Relaxed structures from a DFT study of B on Si's site in Si2CN4 (Aea2)

They can include metastable forms and reference structures, such as a clean host or a free molecule. Learned potentials proposed many of the starting structures, and made any amorphous part.

A periodic cell (BC12N48Si23, charge -1), relaxed in r2SCAN:
84
Lattice="10.9346 0 0 5.4673 -6.963 -7.2743 5.4673 6.963 -7.2743" pbc="T T T"
C 16.427 -0.018 -14.305
N 13.841 -1.213 -11.857
C 13.664 -0.021 -11.922
C 19.13 -0.003 -11.863
N 13.493 1.171 -11.924
N 18.972 1.192 -11.854
N 19.283 -1.199 -11.807
Si 13.129 -4.151 -9.691
Si 10.393 -2.84 -9.682
Si 11.481 2.8 -9.696
Si 16.923 2.834 -9.682
Si 8.755 4.144 -9.711
Si 14.188 4.125 -9.712
Si 7.63 -4.139 -9.629
Si 15.894 -2.852 -9.639
N 16.21 -1.184 -9.451
C 10.948 -0.02 -9.453
C 16.377 0.009 -9.457
N 10.794 -1.215 -9.433
N 11.105 1.175 -9.413
N 16.536 1.209 -9.413
N 14.341 -3.181 -8.954
N 7.521 3.187 -8.955
N 11.608 -3.815 -8.94
N 8.879 -3.164 -8.938
N 12.996 3.146 -8.936
N 10.263 3.769 -8.946
N 15.715 3.837 -8.95
N 17.089 -3.778 -8.838
B 6.019 -4.104 -7.286
Si 11.457 -4.147 -7.26
Si 14.263 -2.87 -7.266
Si 8.66 -2.831 -7.265
Si 13.175 2.806 -7.255
Si 7.66 2.851 -7.27
Si 10.423 4.12 -7.266
Si 15.878 4.29 -7.272
C 5.494 -6.79 -7.104
N 5.715 -5.616 -7.101
N 16.202 5.921 -7.055
N 11.111 -5.786 -6.993
N 8.37 -1.171 -7.015
N 13.915 -1.214 -6.985
C 8.166 0.017 -7.037
C 13.741 -0.02 -7.015
N 7.969 1.21 -7.002
N 13.569 1.179 -6.988
N 10.812 5.747 -7.008
N 7.413 -3.773 -6.564
N 15.786 -3.258 -6.576
N 12.978 -3.78 -6.519
N 10.206 -3.202 -6.527
N 11.643 3.151 -6.512
N 6.157 3.273 -6.525
N 8.912 3.772 -6.509
N 14.362 3.829 -6.513
Si 7.63 -4.162 -4.914
Si 4.971 -2.863 -4.916
Si 10.383 -2.849 -4.854
Si 5.985 2.833 -4.867
Si 13.141 -4.139 -4.846
Si 11.464 2.803 -4.83
Si 8.741 4.122 -4.827
Si 14.182 4.136 -4.822
N 5.341 -1.212 -4.656
C 5.484 -0.015 -4.694
N 5.625 1.188 -4.677
N 10.744 -1.215 -4.597
C 10.919 -0.022 -4.619
N 11.09 1.171 -4.586
N 6.155 -3.809 -4.09
N 11.62 -3.791 -4.093
N 3.443 -3.174 -4.118
N 8.869 -3.214 -4.113
N 7.503 3.16 -4.096
N 12.962 3.166 -4.059
N 4.767 3.776 -4.085
N 10.252 3.764 -4.064
N 2.934 -1.194 -2.16
N 8.292 -1.219 -2.201
C 2.76 0.002 -2.187
C 8.158 -0.02 -2.214
N 2.598 1.193 -2.164
N 8.01 1.175 -2.174

A periodic cell (BC12N48Si23, charge +1, atomic moments summing to 1.4 μB), relaxed in r2SCAN:
84
Lattice="10.9346 0 0 5.4673 -6.963 -7.2743 5.4673 6.963 -7.2743" pbc="T T T"
C 16.439 -0.029 -14.293
C 13.675 -0.021 -11.963
N 13.479 1.166 -12.031
C 19.134 0.004 -11.872
N 18.991 1.2 -11.894
N 13.872 -1.206 -11.848
N 19.284 -1.191 -11.793
Si 7.637 -4.155 -9.65
Si 13.117 -4.16 -9.702
Si 10.386 -2.837 -9.685
Si 15.856 -2.836 -9.672
Si 11.481 2.782 -9.679
Si 16.932 2.834 -9.688
Si 8.765 4.137 -9.704
Si 14.185 4.134 -9.712
N 10.748 -1.218 -9.408
N 16.258 -1.205 -9.449
C 10.94 -0.029 -9.432
C 16.43 -0.008 -9.445
N 11.137 1.159 -9.391
N 16.591 1.188 -9.394
N 14.332 -3.177 -8.951
N 7.516 3.203 -8.952
N 15.715 3.822 -8.952
N 11.601 -3.815 -8.944
N 8.864 -3.194 -8.934
N 12.996 3.155 -8.936
N 10.261 3.754 -8.939
N 17.078 -3.755 -8.819
Si 11.462 -4.169 -7.268
B 6.031 -4.068 -7.271
Si 8.695 -2.813 -7.267
Si 14.239 -2.838 -7.274
Si 13.156 2.817 -7.257
Si 7.648 2.856 -7.27
Si 10.417 4.116 -7.261
Si 15.847 4.262 -7.285
C 5.464 -6.771 -7.125
N 5.748 -5.597 -7.104
N 16.126 5.96 -7.097
N 11.172 -5.803 -6.973
N 8.425 -1.159 -7.006
N 14.02 -1.184 -6.977
C 8.148 0.017 -7.031
C 13.78 0.002 -7.007
N 7.876 1.193 -7.004
N 13.548 1.186 -6.975
N 10.778 5.744 -7.005
N 7.393 -3.711 -6.56
N 15.779 -3.296 -6.562
N 12.977 -3.741 -6.519
N 10.205 -3.238 -6.522
N 11.635 3.149 -6.504
N 6.155 3.324 -6.523
N 8.907 3.747 -6.507
N 14.352 3.833 -6.511
Si 7.626 -4.163 -4.896
Si 4.97 -2.859 -4.87
Si 5.979 2.836 -4.87
Si 13.138 -4.136 -4.845
Si 10.374 -2.856 -4.849
Si 11.466 2.782 -4.829
Si 8.738 4.12 -4.832
Si 14.179 4.149 -4.815
N 5.37 -1.22 -4.707
C 5.49 -0.017 -4.733
N 5.611 1.186 -4.721
N 10.741 -1.228 -4.615
C 10.928 -0.037 -4.62
N 11.116 1.153 -4.566
N 6.149 -3.824 -4.08
N 11.616 -3.799 -4.096
N 3.437 -3.169 -4.114
N 8.86 -3.227 -4.109
N 7.492 3.171 -4.099
N 12.962 3.173 -4.057
N 10.243 3.737 -4.067
N 4.76 3.764 -4.082
N 8.326 -1.207 -2.187
C 2.726 -0.009 -2.168
C 8.184 -0.011 -2.205
N 8.043 1.186 -2.163
N 2.973 -1.188 -2.143
N 2.488 1.172 -2.13

A periodic cell (BC12N48Si23, atomic moments summing to 0.7 μB), relaxed in r2SCAN:
84
Lattice="10.9346 0 0 5.4673 -6.963 -7.2743 5.4673 6.963 -7.2743" pbc="T T T"
C 16.437 -0.022 -14.295
C 13.67 -0.024 -11.953
N 13.495 1.169 -11.987
N 13.845 -1.214 -11.867
C 19.138 0.002 -11.872
N 18.986 1.198 -11.881
N 19.294 -1.193 -11.806
Si 13.128 -4.154 -9.697
Si 10.391 -2.845 -9.683
Si 15.885 -2.842 -9.654
Si 11.478 2.79 -9.685
Si 16.922 2.831 -9.681
Si 8.757 4.143 -9.707
Si 14.18 4.129 -9.711
Si 7.62 -4.145 -9.631
N 16.214 -1.182 -9.455
C 16.371 0.013 -9.456
N 10.793 -1.224 -9.424
C 10.955 -0.03 -9.444
N 11.12 1.164 -9.401
N 16.52 1.214 -9.401
N 14.334 -3.172 -8.956
N 7.521 3.186 -8.954
N 15.717 3.85 -8.951
N 11.606 -3.823 -8.947
N 8.87 -3.173 -8.942
N 12.995 3.144 -8.932
N 10.261 3.765 -8.941
N 17.076 -3.771 -8.833
Si 11.453 -4.157 -7.269
B 6.026 -4.078 -7.299
Si 14.235 -2.854 -7.28
Si 8.678 -2.82 -7.277
Si 13.17 2.811 -7.253
Si 7.66 2.85 -7.271
Si 10.428 4.12 -7.263
Si 15.863 4.27 -7.277
C 5.467 -6.773 -7.084
N 5.73 -5.597 -7.061
N 11.135 -5.79 -6.979
N 8.379 -1.173 -7.002
N 13.988 -1.198 -6.973
C 8.147 0.012 -7.026
C 13.78 -0.007 -7.003
N 7.92 1.198 -6.994
N 13.575 1.184 -6.971
N 10.81 5.746 -7.003
N 16.146 5.952 -7.04
N 7.393 -3.739 -6.561
N 15.774 -3.3 -6.571
N 12.972 -3.763 -6.517
N 10.2 -3.219 -6.523
N 11.645 3.148 -6.51
N 6.163 3.308 -6.524
N 8.915 3.76 -6.512
N 14.364 3.833 -6.507
Si 7.635 -4.164 -4.899
Si 4.972 -2.872 -4.882
Si 10.384 -2.85 -4.853
Si 5.99 2.831 -4.868
Si 13.135 -4.136 -4.842
Si 11.467 2.793 -4.83
Si 8.747 4.119 -4.831
Si 14.179 4.14 -4.808
N 5.362 -1.225 -4.715
C 5.492 -0.023 -4.74
N 5.623 1.178 -4.727
N 10.737 -1.219 -4.606
C 10.918 -0.027 -4.621
N 11.098 1.164 -4.581
N 6.156 -3.827 -4.085
N 11.618 -3.794 -4.091
N 3.44 -3.172 -4.118
N 8.869 -3.214 -4.111
N 7.505 3.159 -4.101
N 12.961 3.166 -4.056
N 4.769 3.767 -4.087
N 10.254 3.754 -4.07
N 2.939 -1.195 -2.156
N 8.296 -1.215 -2.196
C 2.748 -0.002 -2.179
C 8.171 -0.015 -2.208
N 8.04 1.182 -2.159
N 2.564 1.187 -2.144

A periodic cell (BC24N96Si47, charge -1), relaxed in r2SCAN:
168
Lattice="0 -13.9259 0 0 0 -14.5487 10.9346 -6.963 -7.2743" pbc="T T T"
N 10.741 -7.989 -21.594
N 10.326 -17.158 -21.133
Si 10.44 -16.766 -19.475
Si 7.689 -18.051 -19.413
Si 8.729 -9.758 -19.406
N 10.806 -15.121 -19.194
N 8.354 -8.141 -19.093
C 8.205 -6.946 -19.146
N 8.047 -5.751 -19.127
N 8.914 -17.084 -18.679
N 7.51 -10.734 -18.656
N 10.237 -10.138 -18.648
Si 8.757 -16.733 -17.002
Si 7.659 -11.097 -16.98
Si 4.918 -9.775 -16.972
Si 10.398 -9.783 -16.977
Si 6.012 -4.133 -16.984
C 8.213 -13.914 -16.756
C 5.48 -6.955 -16.751
N 8.389 -15.106 -16.729
N 8.038 -12.722 -16.719
N 10.779 -8.161 -16.702
N 5.316 -8.148 -16.727
N 5.649 -5.761 -16.718
N 7.527 -17.687 -16.236
N 10.255 -17.106 -16.223
N 6.144 -10.74 -16.229
N 3.409 -10.12 -16.226
N 8.881 -10.136 -16.225
N 4.784 -3.175 -16.235
Si 7.68 -18.053 -14.558
Si 4.939 -16.743 -14.558
Si 5.969 -11.094 -14.554
B 0.552 -11.048 -14.565
Si 3.193 -9.777 -14.552
Si 8.72 -9.776 -14.551
Si 2.177 -4.109 -14.554
Si 10.41 -16.751 -14.546
C 0.029 -13.736 -14.376
N 0.246 -12.562 -14.374
N 5.326 -15.12 -14.295
N 10.786 -15.124 -14.288
C 5.474 -13.924 -14.323
N 5.633 -12.73 -14.291
N 2.906 -8.12 -14.302
N 8.367 -8.145 -14.29
C 8.211 -6.95 -14.326
C 2.697 -6.934 -14.315
N 8.056 -5.755 -14.304
N 2.499 -5.742 -14.269
N 1.945 -10.714 -13.851
N 6.161 -17.708 -13.809
N 8.899 -17.1 -13.789
N 7.487 -10.725 -13.802
N 4.734 -10.148 -13.807
N 10.235 -10.147 -13.803
N 0.681 -3.674 -13.809
N 3.428 -3.176 -13.808
Si 2.157 -11.108 -12.202
Si 0.517 -4.123 -12.157
Si 8.747 -16.742 -12.107
Si 7.655 -11.098 -12.129
Si 4.906 -9.793 -12.135
Si 10.396 -9.785 -12.126
Si 6.001 -4.147 -12.132
Si 3.258 -2.816 -12.132
C 0.009 -6.961 -11.962
N 2.892 -15.121 -11.858
N 8.368 -15.112 -11.87
C 2.721 -13.926 -11.928
C 8.202 -13.919 -11.902
N 2.558 -12.734 -11.925
N 8.035 -12.725 -11.882
N 5.287 -8.164 -11.868
N 10.767 -8.158 -11.875
C 5.459 -6.971 -11.902
C 10.927 -6.963 -11.897
N 0.146 -5.758 -11.943
N 5.633 -5.777 -11.878
N 7.511 -17.704 -11.379
N 0.684 -10.755 -11.376
N 6.141 -10.745 -11.377
N 3.395 -10.167 -11.394
N 8.881 -10.14 -11.379
N 2.036 -3.787 -11.387
N 4.774 -3.187 -11.382
N 10.254 -17.102 -11.345
Si 7.675 -18.051 -9.699
Si 4.928 -16.752 -9.706
Si 0.533 -11.109 -9.711
Si 6 -11.108 -9.698
Si 3.252 -9.804 -9.719
Si 8.726 -9.764 -9.703
Si 2.191 -4.155 -9.714
Si 10.431 -16.757 -9.645
N 10.752 -15.094 -9.451
C 5.46 -13.929 -9.467
C 10.908 -13.901 -9.456
N 2.882 -8.172 -9.457
N 8.299 -8.149 -9.466
C 2.72 -6.979 -9.486
C 8.173 -6.951 -9.479
N 2.559 -5.783 -9.454
C 0.002 -0.003 -9.463
N 5.288 -15.123 -9.439
N 0.16 -12.735 -9.431
N 5.628 -12.736 -9.435
N 8.03 -5.756 -9.441
N 6.151 -17.708 -8.956
N 8.879 -17.08 -8.96
N 7.519 -10.75 -8.954
N 4.77 -10.147 -8.955
N 10.25 -10.069 -8.956
N 0.68 -3.793 -8.953
N 3.414 -3.195 -8.956
N 2.043 -10.76 -8.944
Si 8.807 -16.765 -7.274
Si 2.201 -11.113 -7.268
Si 7.699 -11.098 -7.273
Si 4.933 -9.786 -7.276
Si 10.413 -9.612 -7.283
Si 0.525 -4.146 -7.276
Si 6.018 -4.137 -7.279
Si 3.263 -2.832 -7.28
N 2.887 -15.132 -7.019
N 8.429 -15.118 -6.992
C 2.727 -13.937 -7.043
C 8.254 -13.925 -7.024
N 2.566 -12.743 -7.008
N 8.076 -12.726 -6.999
N 5.294 -8.154 -7.019
C 0.003 -6.966 -7.042
C 5.47 -6.96 -7.045
N 0.155 -5.771 -7.011
N 5.642 -5.767 -7.012
N 7.53 -17.694 -6.536
N 0.692 -10.749 -6.51
N 6.164 -10.746 -6.533
N 3.423 -10.155 -6.512
N 8.893 -10.078 -6.539
N 2.04 -3.79 -6.525
N 4.78 -3.185 -6.532
Si 4.937 -16.743 -4.858
Si 5.998 -11.098 -4.856
Si 0.53 -11.101 -4.827
Si 3.251 -9.797 -4.831
Si 2.195 -4.145 -4.845
N 5.296 -15.113 -4.601
C 5.461 -13.919 -4.625
N 0.151 -12.733 -4.594
N 5.626 -12.726 -4.59
N 2.882 -8.163 -4.592
C 2.723 -6.969 -4.617
N 2.566 -5.773 -4.588
N 6.168 -17.696 -4.11
N 2.031 -10.747 -4.063
N 4.776 -10.139 -4.101
N 0.68 -3.784 -4.099
N 3.423 -3.18 -4.107
Si 2.152 -11.093 -2.36
Si 0.513 -4.118 -2.411
Si 3.264 -2.807 -2.43
N 2.902 -15.111 -2.161
C 2.734 -13.914 -2.184
N 2.583 -12.722 -2.162
N 0.119 -5.737 -2.138
N 2.043 -3.771 -1.686
N 0.684 -10.724 -1.566

A periodic cell (BC12N48Si23, charge -1), relaxed in HSE06:
84
Lattice="10.9346 0 0 5.4673 -6.963 -7.2743 5.4673 6.963 -7.2743" pbc="T T T"
C 16.423 -0.016 -14.307
N 13.845 -1.204 -11.863
C 13.663 -0.019 -11.925
C 19.132 -0.003 -11.867
N 13.487 1.165 -11.934
N 18.97 1.185 -11.864
N 19.289 -1.192 -11.815
Si 13.128 -4.153 -9.69
Si 10.389 -2.838 -9.683
Si 11.479 2.799 -9.692
Si 16.923 2.833 -9.679
Si 8.755 4.147 -9.709
Si 14.187 4.125 -9.71
Si 7.623 -4.142 -9.626
Si 15.893 -2.852 -9.634
N 16.211 -1.179 -9.46
C 10.945 -0.02 -9.459
C 16.381 0.007 -9.462
N 10.787 -1.208 -9.444
N 11.105 1.168 -9.423
N 16.544 1.2 -9.422
N 7.518 3.197 -8.951
N 11.611 -3.801 -8.936
N 8.879 -3.177 -8.933
N 14.343 -3.192 -8.943
N 12.99 3.154 -8.929
N 10.257 3.761 -8.937
N 15.711 3.828 -8.944
N 17.088 -3.773 -8.825
B 6.019 -4.106 -7.279
Si 11.457 -4.148 -7.259
Si 14.266 -2.868 -7.256
Si 8.662 -2.831 -7.26
Si 7.66 2.848 -7.268
Si 10.425 4.122 -7.261
Si 15.877 4.297 -7.27
Si 13.176 2.804 -7.25
C 5.492 -6.787 -7.104
N 5.717 -5.622 -7.104
N 16.195 5.929 -7.059
N 11.113 -5.791 -7.001
N 8.385 -1.163 -7.026
N 13.909 -1.209 -6.994
C 8.176 0.017 -7.043
C 13.732 -0.023 -7.019
N 7.971 1.202 -7.013
N 13.557 1.169 -6.996
N 10.804 5.756 -7.016
N 7.405 -3.761 -6.562
N 15.787 -3.27 -6.569
N 12.974 -3.773 -6.513
N 10.203 -3.212 -6.52
N 11.646 3.159 -6.504
N 6.16 3.284 -6.523
N 8.916 3.762 -6.501
N 14.368 3.819 -6.507
Si 7.628 -4.163 -4.913
Si 4.97 -2.859 -4.913
Si 5.989 2.827 -4.868
Si 13.142 -4.141 -4.841
Si 10.381 -2.845 -4.85
Si 11.47 2.801 -4.824
Si 8.746 4.127 -4.821
Si 14.185 4.138 -4.82
N 5.334 -1.205 -4.658
C 5.479 -0.014 -4.692
N 5.623 1.181 -4.681
N 10.743 -1.207 -4.603
C 10.922 -0.022 -4.62
N 11.099 1.164 -4.592
N 6.157 -3.801 -4.085
N 11.624 -3.78 -4.089
N 3.446 -3.182 -4.113
N 8.872 -3.227 -4.109
N 7.502 3.17 -4.094
N 12.964 3.177 -4.052
N 4.768 3.763 -4.083
N 10.252 3.751 -4.057
N 2.934 -1.187 -2.169
N 8.303 -1.21 -2.211
C 2.753 0.002 -2.191
C 8.167 -0.019 -2.218
N 2.585 1.186 -2.172
N 8.017 1.17 -2.181

A periodic cell (BC12N48Si23, net moment 1 μB), relaxed in HSE06:
84
Lattice="10.9346 0 0 5.4673 -6.963 -7.2743 5.4673 6.963 -7.2743" pbc="T T T"
C 16.432 -0.022 -14.303
C 10.928 0.14 -14.328
C 13.666 -0.016 -11.958
N 13.486 1.167 -12.013
N 13.839 -1.201 -11.867
C 19.134 -0.002 -11.872
N 18.985 1.187 -11.875
N 19.291 -1.192 -11.827
Si 13.135 -4.156 -9.695
Si 10.4 -2.842 -9.685
Si 11.471 2.791 -9.691
Si 16.931 2.829 -9.69
Si 14.177 4.124 -9.714
Si 8.757 4.153 -9.713
Si 7.621 -4.136 -9.617
Si 15.883 -2.829 -9.649
N 16.209 -1.167 -9.472
C 10.951 -0.027 -9.457
C 16.378 0.018 -9.464
N 10.803 -1.216 -9.445
N 11.102 1.163 -9.42
N 16.537 1.21 -9.412
N 7.518 3.203 -8.956
N 11.616 -3.816 -8.943
N 8.886 -3.18 -8.937
N 14.342 -3.181 -8.95
N 12.986 3.149 -8.932
N 10.256 3.763 -8.941
N 15.71 3.824 -8.948
N 17.088 -3.726 -8.807
Si 11.463 -4.159 -7.264
B 6.055 -3.93 -7.292
Si 14.252 -2.861 -7.27
Si 8.694 -2.81 -7.272
Si 7.67 2.848 -7.278
Si 13.149 2.79 -7.256
Si 10.423 4.124 -7.263
Si 15.841 4.194 -7.275
N 11.131 -5.798 -6.992
N 5.739 -5.65 -7.036
N 13.946 -1.204 -6.985
N 8.424 -1.149 -7.031
C 8.18 0.024 -7.045
C 13.745 -0.022 -7.011
N 7.938 1.201 -7.012
N 13.551 1.167 -6.987
N 10.806 5.752 -7.014
N 16.137 5.912 -7.002
N 7.399 -3.71 -6.569
N 15.788 -3.283 -6.573
N 12.982 -3.773 -6.519
N 10.211 -3.222 -6.521
N 11.637 3.152 -6.502
N 6.168 3.299 -6.523
N 8.911 3.764 -6.506
N 14.351 3.805 -6.502
Si 7.629 -4.156 -4.916
Si 4.975 -2.858 -4.897
Si 10.383 -2.847 -4.852
Si 5.989 2.822 -4.861
Si 13.144 -4.139 -4.846
Si 11.463 2.792 -4.821
Si 8.743 4.128 -4.825
Si 14.178 4.134 -4.802
N 5.364 -1.212 -4.682
C 5.486 -0.018 -4.714
N 5.608 1.179 -4.71
N 10.736 -1.211 -4.6
C 10.919 -0.027 -4.615
N 11.101 1.158 -4.58
N 6.157 -3.813 -4.088
N 11.627 -3.782 -4.094
N 3.448 -3.175 -4.12
N 8.87 -3.229 -4.11
N 7.501 3.166 -4.098
N 4.768 3.761 -4.086
N 10.248 3.751 -4.06
N 12.957 3.171 -4.043
N 2.933 -1.179 -2.173
N 8.317 -1.211 -2.188
C 2.727 0.005 -2.174
C 8.183 -0.018 -2.211
N 8.052 1.173 -2.178
N 2.515 1.182 -2.119

A periodic cell (BC12N48Si23, charge +1, net moment 2 μB), relaxed in HSE06:
84
Lattice="10.9346 0 0 5.4673 -6.963 -7.2743 5.4673 6.963 -7.2743" pbc="T T T"
C 16.442 -0.03 -14.297
C 13.668 -0.025 -11.952
N 13.47 1.154 -12.025
C 19.135 0.004 -11.868
N 18.991 1.193 -11.889
N 13.87 -1.204 -11.835
N 19.284 -1.185 -11.799
Si 7.682 -4.183 -9.665
Si 13.11 -4.172 -9.704
Si 10.391 -2.833 -9.681
Si 15.834 -2.803 -9.688
Si 11.482 2.78 -9.67
Si 16.931 2.835 -9.679
Si 8.762 4.124 -9.696
Si 14.182 4.129 -9.714
N 10.756 -1.213 -9.415
N 16.299 -1.212 -9.404
C 10.944 -0.03 -9.434
C 16.444 -0.011 -9.428
N 11.136 1.152 -9.402
N 16.582 1.176 -9.407
N 11.605 -3.807 -8.934
N 8.864 -3.197 -8.927
N 14.342 -3.202 -8.946
N 7.516 3.193 -8.946
N 12.998 3.153 -8.929
N 10.259 3.749 -8.932
N 15.712 3.825 -8.947
N 17.096 -3.731 -8.804
Si 11.456 -4.171 -7.259
Si 8.688 -2.808 -7.255
Si 14.214 -2.833 -7.276
Si 7.652 2.848 -7.262
Si 13.171 2.82 -7.252
Si 10.425 4.118 -7.257
Si 15.857 4.282 -7.284
B 6.054 -4.068 -7.237
C 5.42 -6.735 -7.148
N 5.684 -5.554 -7.136
N 16.125 6 -7.124
N 11.173 -5.81 -6.986
N 8.423 -1.151 -7.025
N 14.027 -1.179 -6.999
C 8.158 0.02 -7.036
C 13.792 0.004 -7.013
N 7.89 1.191 -7.005
N 13.566 1.181 -6.982
N 10.781 5.751 -7.01
N 7.387 -3.712 -6.556
N 15.778 -3.301 -6.554
N 12.978 -3.748 -6.512
N 10.2 -3.239 -6.516
N 11.648 3.151 -6.502
N 6.16 3.341 -6.518
N 8.915 3.747 -6.504
N 14.365 3.839 -6.507
Si 7.632 -4.166 -4.898
Si 5.978 2.84 -4.873
Si 13.137 -4.142 -4.838
Si 4.976 -2.856 -4.839
Si 10.383 -2.855 -4.848
C 5.487 -0.015 -4.756
Si 11.466 2.776 -4.834
Si 8.73 4.124 -4.835
Si 14.179 4.154 -4.814
N 5.365 -1.215 -4.74
N 5.607 1.178 -4.743
N 10.739 -1.219 -4.613
C 10.923 -0.036 -4.616
N 11.111 1.15 -4.566
N 6.158 -3.823 -4.071
N 11.622 -3.794 -4.085
N 3.443 -3.179 -4.108
N 8.871 -3.235 -4.108
N 7.491 3.169 -4.099
N 12.961 3.17 -4.054
N 10.243 3.733 -4.064
N 4.754 3.757 -4.077
N 2.955 -1.195 -2.164
N 8.321 -1.206 -2.207
C 2.702 -0.029 -2.172
C 8.176 -0.018 -2.215
N 8.034 1.174 -2.172
N 2.445 1.146 -2.128

A periodic cell (BC12N48Si23, net moment 1 μB), relaxed in HSE06:
84
Lattice="10.9346 0 0 5.4673 -6.963 -7.2743 5.4673 6.963 -7.2743" pbc="T T T"
C 16.434 -0.026 -14.301
N 13.483 1.158 -11.988
N 13.842 -1.21 -11.861
C 13.664 -0.026 -11.945
C 19.137 -0.002 -11.868
N 18.978 1.187 -11.882
N 19.302 -1.189 -11.809
Si 13.129 -4.16 -9.696
Si 10.394 -2.845 -9.679
Si 11.483 2.782 -9.681
Si 16.926 2.832 -9.679
Si 8.759 4.145 -9.701
Si 14.183 4.131 -9.714
Si 7.624 -4.145 -9.624
Si 15.891 -2.839 -9.644
N 16.215 -1.173 -9.461
C 16.375 0.014 -9.459
N 10.79 -1.219 -9.437
C 10.955 -0.032 -9.449
N 11.123 1.155 -9.411
N 16.527 1.209 -9.412
N 14.339 -3.182 -8.95
N 7.519 3.197 -8.952
N 11.614 -3.814 -8.937
N 8.882 -3.187 -8.932
N 12.997 3.151 -8.926
N 10.262 3.752 -8.936
N 15.716 3.845 -8.946
N 17.088 -3.757 -8.815
Si 11.455 -4.165 -7.261
B 6.056 -4.062 -7.296
Si 14.227 -2.852 -7.279
Si 8.677 -2.814 -7.266
Si 7.659 2.849 -7.271
Si 10.423 4.119 -7.258
Si 15.854 4.266 -7.275
Si 13.167 2.807 -7.249
C 5.415 -6.755 -7.071
N 5.684 -5.58 -7.05
N 16.119 5.974 -7.05
N 11.141 -5.803 -6.989
N 8.407 -1.153 -7.023
N 13.995 -1.195 -6.983
C 8.168 0.022 -7.039
C 13.778 -0.011 -7.007
N 7.929 1.2 -7.009
N 13.565 1.171 -6.983
N 10.799 5.749 -7.015
N 7.397 -3.734 -6.564
N 15.779 -3.318 -6.566
N 12.976 -3.76 -6.513
N 10.205 -3.226 -6.52
N 11.645 3.152 -6.503
N 6.165 3.326 -6.522
N 8.914 3.754 -6.503
N 14.362 3.825 -6.502
Si 7.633 -4.169 -4.912
Si 4.974 -2.866 -4.868
Si 10.379 -2.845 -4.851
Si 5.989 2.832 -4.872
Si 13.136 -4.142 -4.837
C 5.492 -0.022 -4.753
Si 11.469 2.792 -4.821
Si 8.746 4.122 -4.824
Si 14.181 4.139 -4.804
N 5.359 -1.219 -4.738
N 5.623 1.172 -4.739
N 10.736 -1.211 -4.609
C 10.922 -0.026 -4.621
N 11.108 1.157 -4.586
N 6.159 -3.816 -4.079
N 11.623 -3.779 -4.088
N 3.448 -3.186 -4.111
N 8.87 -3.234 -4.109
N 7.501 3.162 -4.098
N 10.251 3.745 -4.056
N 4.766 3.752 -4.079
N 12.963 3.174 -4.047
N 2.943 -1.188 -2.172
N 8.299 -1.209 -2.211
C 2.742 -0.002 -2.183
C 8.171 -0.017 -2.217
N 8.038 1.174 -2.172
N 2.543 1.177 -2.146

A periodic cell (BC12N48Si23, net moment 1 μB), relaxed in DD-RSH-CAM:
84
Lattice="10.9346 0 0 5.4673 -6.963 -7.2743 5.4673 6.963 -7.2743" pbc="T T T"
C 16.437 -0.009 -14.34
C 10.881 -0.193 -14.188
N 13.471 1.209 -12.106
C 13.67 0.037 -12.022
N 19.305 -1.214 -11.926
N 13.868 -1.137 -11.911
C 19.124 -0.035 -11.913
N 18.94 1.144 -11.867
Si 13.149 -4.159 -9.691
Si 10.423 -2.836 -9.697
Si 15.861 -2.787 -9.651
Si 11.453 2.809 -9.702
Si 16.951 2.827 -9.693
Si 14.173 4.116 -9.697
Si 8.743 4.18 -9.711
Si 7.627 -4.106 -9.583
N 10.769 -1.192 -9.513
N 16.083 -1.12 -9.487
C 10.944 -0.014 -9.525
C 16.367 0.034 -9.488
N 11.12 1.165 -9.5
N 16.644 1.193 -9.447
N 11.649 -3.775 -8.928
N 8.932 -3.199 -8.923
N 14.368 -3.226 -8.93
N 12.947 3.182 -8.923
N 7.504 3.255 -8.934
N 15.676 3.714 -8.928
N 10.231 3.759 -8.93
N 17.131 -3.557 -8.761
Si 11.495 -4.157 -7.259
B 6.129 -3.482 -7.289
Si 14.251 -2.861 -7.267
Si 8.772 -2.773 -7.274
Si 13.082 2.748 -7.263
Si 7.697 2.843 -7.276
Si 10.406 4.145 -7.259
Si 15.81 3.973 -7.245
N 8.557 -1.11 -7.099
C 13.621 -0.066 -7.075
C 8.324 0.055 -7.111
N 13.392 1.103 -7.08
N 8.108 1.225 -7.087
N 5.665 -5.996 -6.963
N 11.161 -5.797 -7.04
N 13.842 -1.235 -7.032
N 10.781 5.777 -7.049
N 5.157 5.593 -6.789
N 7.412 -3.55 -6.551
N 15.825 -3.135 -6.565
N 13.018 -3.805 -6.504
N 10.248 -3.228 -6.498
N 6.172 3.137 -6.513
N 11.608 3.178 -6.479
N 14.324 3.64 -6.47
N 8.896 3.802 -6.499
Si 7.624 -4.103 -4.927
Si 4.967 -2.815 -4.864
Si 13.155 -4.172 -4.834
Si 10.398 -2.834 -4.834
Si 6.013 2.801 -4.826
Si 11.445 2.808 -4.801
Si 14.171 4.093 -4.806
Si 8.736 4.178 -4.828
N 5.294 -1.18 -4.59
N 10.724 -1.189 -4.607
C 5.495 -0.008 -4.611
C 10.916 -0.012 -4.619
N 5.701 1.165 -4.587
N 11.105 1.165 -4.59
N 6.166 -3.762 -4.087
N 11.646 -3.762 -4.086
N 3.453 -3.204 -4.107
N 8.884 -3.228 -4.094
N 7.504 3.228 -4.076
N 4.759 3.723 -4.082
N 12.932 3.189 -4.005
N 10.23 3.769 -4.045
N 8.408 -1.197 -2.174
N 2.943 -1.135 -2.234
C 2.689 0.033 -2.192
C 8.206 -0.022 -2.227
N 8.003 1.152 -2.239
N 2.433 1.195 -2.115
